Relaxed structures: Ba2LaTaO6

In Ba2LaTaO6, one Ba atom in 8 was replaced by Na, Ag or Cs. All runs used one cell of 40 atoms, in which the atoms and the lattice relaxed.

Ag substituting for Ba in Ba2LaTaO6 (C2/m), 1 in 8, spin-polarized, relaxed in PBEsol:
40
Lattice="3.5553 6.0375 -4.9242 3.5488 -6.0745 -4.9739 -10.5523 -0.0056 -0.0056" pbc="T T T"
O 3.317 -0.078 -8.511
Ag -2.325 0.672 -8.527
La 0 -2.912 -7.459
La -5.189 -0.073 -7.39
O -2.877 0.115 -6.606
O 2.244 -3.185 -6.469
O 2.104 2.867 -6.345
Ba -3.464 -3.214 -6.205
Ba 1.803 0.158 -6.166
O -5.922 4.016 -6.175
Ba -3.5 2.935 -6.06
O -0.656 -4.612 -5.965
O -5.826 -1.923 -6.044
O -0.511 -1.376 -5.777
O -6.172 1.298 -5.782
O -0.642 1.477 -5.754
O -5.956 -4.669 -5.571
Ta 3.453 -2.958 -4.98
Ta -1.663 -0.005 -4.902
Ta 3.534 2.965 -4.92
O -2.876 -1.45 -4.245
O 2.59 -1.462 -4.144
O -2.462 4.457 -4.095
O 2.584 4.471 -4.082
O -2.579 -4.653 -3.984
O -2.851 1.317 -3.986
O 2.342 -4.282 -3.919
O 2.372 1.693 -3.819
Ba 0.053 3.136 -3.798
Ba -0.035 -3.06 -3.692
Ba -5.209 0.004 -3.654
O -5.63 2.821 -3.528
O -5.748 -3.037 -3.42
O -0.443 -0.051 -3.37
La -3.532 -3.052 -2.542
La -8.823 -0.046 -2.344
O -6.624 0.021 -1.447
O -4.104 -1.264 -1.145
Ba -1.842 0.124 -1.141
Ta -5.238 0 -0.027
